Relaxed structures: Ta2W2Ge3Si5

A uniaxial stress strained Ta2W2Ge3Si5 along [001]. Positive strain is tensile. Indices refer to the conventional cell of the ordered crystal (Pm). The atoms and the rest of the lattice relaxed, so that the only stress is the imposed one.

Ta2W2Ge3Si5 (Pm), +1.2% uniaxial strain along [001], relaxed in r2SCAN (VASP):
{"group": "Pm", "cell": {"a": 4.654, "b": 4.638, "c": 8.156, "beta": 90.14}, "sites": [["Ge", "1a", 0.9983, 0, 0.6678], ["Ge", "1b", 0.2545, 0.5, 0.5817], ["Ge", "1b", 0.7485, 0.5, 0.0834], ["Si", "1a", 0.0014, 0, 0.3282], ["Si", "1a", 0.4944, 0, 0.1691], ["Si", "1a", 0.5038, 0, 0.8363], ["Si", "1b", 0.2465, 0.5, 0.917], ["Si", "1b", 0.7499, 0.5, 0.4174], ["Ta", "1a", 0.0035, 0, 0.0007], ["Ta", "1a", 0.5043, 0, 0.4961], ["W", "1b", 0.2498, 0.5, 0.2504], ["W", "1b", 0.7451, 0.5, 0.7519]]}

Ta2W2Ge3Si5 (Pm), +1.2% uniaxial strain along [001], relaxed in PBEsol (GPAW):
{"group": "Pm", "cell": {"a": 4.656, "b": 4.621, "c": 8.139, "beta": 90.43}, "sites": [["Ge", "1a", 0.9987, 0, 0.6676], ["Ge", "1b", 0.2538, 0.5, 0.5818], ["Ge", "1b", 0.7484, 0.5, 0.0835], ["Si", "1a", 0.0008, 0, 0.3287], ["Si", "1a", 0.4952, 0, 0.1689], ["Si", "1a", 0.5033, 0, 0.8362], ["Si", "1b", 0.2469, 0.5, 0.9168], ["Si", "1b", 0.7501, 0.5, 0.4174], ["Ta", "1a", 0.0035, 0, 0.0006], ["Ta", "1a", 0.5041, 0, 0.4963], ["W", "1b", 0.2499, 0.5, 0.2504], ["W", "1b", 0.7453, 0.5, 0.7518]]}

Ta2W2Ge3Si5 (Pm), +2.4% uniaxial strain along [001], relaxed in r2SCAN (VASP):
{"group": "Pm", "cell": {"a": 4.645, "b": 4.633, "c": 8.253, "beta": 90.09}, "sites": [["Ge", "1a", 0.9981, 0, 0.6685], ["Ge", "1b", 0.2547, 0.5, 0.5814], ["Ge", "1b", 0.7484, 0.5, 0.0831], ["Si", "1a", 0.0015, 0, 0.3276], ["Si", "1a", 0.4943, 0, 0.1699], ["Si", "1a", 0.504, 0, 0.8361], ["Si", "1b", 0.2462, 0.5, 0.9168], ["Si", "1b", 0.7499, 0.5, 0.4172], ["Ta", "1a", 0.0037, 0, 0.0007], ["Ta", "1a", 0.5044, 0, 0.4958], ["W", "1b", 0.2499, 0.5, 0.2507], ["W", "1b", 0.7449, 0.5, 0.7523]]}

Ta2W2Ge3Si5 (Pm), +2.4% uniaxial strain along [001], relaxed in PBEsol (GPAW):
{"group": "Pm", "cell": {"a": 4.646, "b": 4.617, "c": 8.235, "beta": 90.39}, "sites": [["Ge", "1a", 0.9984, 0, 0.6682], ["Ge", "1b", 0.254, 0.5, 0.5816], ["Ge", "1b", 0.7484, 0.5, 0.0833], ["Si", "1a", 0.001, 0, 0.328], ["Si", "1a", 0.495, 0, 0.1696], ["Si", "1a", 0.5035, 0, 0.836], ["Si", "1b", 0.2466, 0.5, 0.9166], ["Si", "1b", 0.7501, 0.5, 0.4172], ["Ta", "1a", 0.0036, 0, 0.0006], ["Ta", "1a", 0.5041, 0, 0.496], ["W", "1b", 0.25, 0.5, 0.2507], ["W", "1b", 0.7451, 0.5, 0.7522]]}

Ta2W2Ge3Si5 (Pm), +3.6% uniaxial strain along [001], relaxed in r2SCAN (VASP):
{"group": "Pm", "cell": {"a": 4.637, "b": 4.628, "c": 8.35, "beta": 90.06}, "sites": [["Ge", "1a", 0.9978, 0, 0.6691], ["Ge", "1b", 0.2549, 0.5, 0.5812], ["Ge", "1b", 0.7483, 0.5, 0.0829], ["Si", "1a", 0.0016, 0, 0.3268], ["Si", "1a", 0.4942, 0, 0.1706], ["Si", "1a", 0.5043, 0, 0.836], ["Si", "1b", 0.2459, 0.5, 0.9165], ["Si", "1b", 0.7499, 0.5, 0.4169], ["Ta", "1a", 0.0038, 0, 0.0007], ["Ta", "1a", 0.5045, 0, 0.4954], ["W", "1b", 0.25, 0.5, 0.251], ["W", "1b", 0.7447, 0.5, 0.7528]]}

Ta2W2Ge3Si5 (Pm), +3.6% uniaxial strain along [001], relaxed in PBEsol (GPAW):
{"group": "Pm", "cell": {"a": 4.637, "b": 4.612, "c": 8.332, "beta": 90.35}, "sites": [["Ge", "1a", 0.9982, 0, 0.6688], ["Ge", "1b", 0.2542, 0.5, 0.5814], ["Ge", "1b", 0.7483, 0.5, 0.0832], ["Si", "1a", 0.0011, 0, 0.3274], ["Si", "1a", 0.4949, 0, 0.1703], ["Si", "1a", 0.5038, 0, 0.8359], ["Si", "1b", 0.2463, 0.5, 0.9163], ["Si", "1b", 0.7501, 0.5, 0.4168], ["Ta", "1a", 0.0038, 0, 0.0006], ["Ta", "1a", 0.5042, 0, 0.4956], ["W", "1b", 0.2501, 0.5, 0.251], ["W", "1b", 0.745, 0.5, 0.7527]]}

Ta2W2Ge3Si5 (Pm), +3.6% uniaxial strain along [001], other dimensions held, relaxed in r2SCAN (VASP):
{"group": "Pm", "cell": {"a": 4.661, "b": 4.642, "c": 8.35, "beta": 90.2}, "sites": [["Ge", "1a", 0.9975, 0, 0.669], ["Ge", "1b", 0.2553, 0.5, 0.5811], ["Ge", "1b", 0.7486, 0.5, 0.083], ["Si", "1a", 0.002, 0, 0.3269], ["Si", "1a", 0.4938, 0, 0.1705], ["Si", "1a", 0.5047, 0, 0.836], ["Si", "1b", 0.2455, 0.5, 0.9167], ["Si", "1b", 0.7494, 0.5, 0.4171], ["Ta", "1a", 0.0039, 0, 0.0007], ["Ta", "1a", 0.5046, 0, 0.4954], ["W", "1b", 0.25, 0.5, 0.2509], ["W", "1b", 0.7446, 0.5, 0.7528]]}

Ta2W2Ge3Si5 (Pm), +3.6% uniaxial strain along [001], other dimensions held, relaxed in PBEsol (GPAW):
{"group": "Pm", "cell": {"a": 4.665, "b": 4.626, "c": 8.332, "beta": 90.47}, "sites": [["Ge", "1a", 0.9979, 0, 0.6687], ["Ge", "1b", 0.2546, 0.5, 0.5814], ["Ge", "1b", 0.7486, 0.5, 0.0832], ["Si", "1a", 0.0015, 0, 0.3275], ["Si", "1a", 0.4945, 0, 0.1701], ["Si", "1a", 0.5042, 0, 0.8359], ["Si", "1b", 0.2459, 0.5, 0.9165], ["Si", "1b", 0.7496, 0.5, 0.4171], ["Ta", "1a", 0.0039, 0, 0.0006], ["Ta", "1a", 0.5043, 0, 0.4956], ["W", "1b", 0.2501, 0.5, 0.2509], ["W", "1b", 0.7449, 0.5, 0.7526]]}
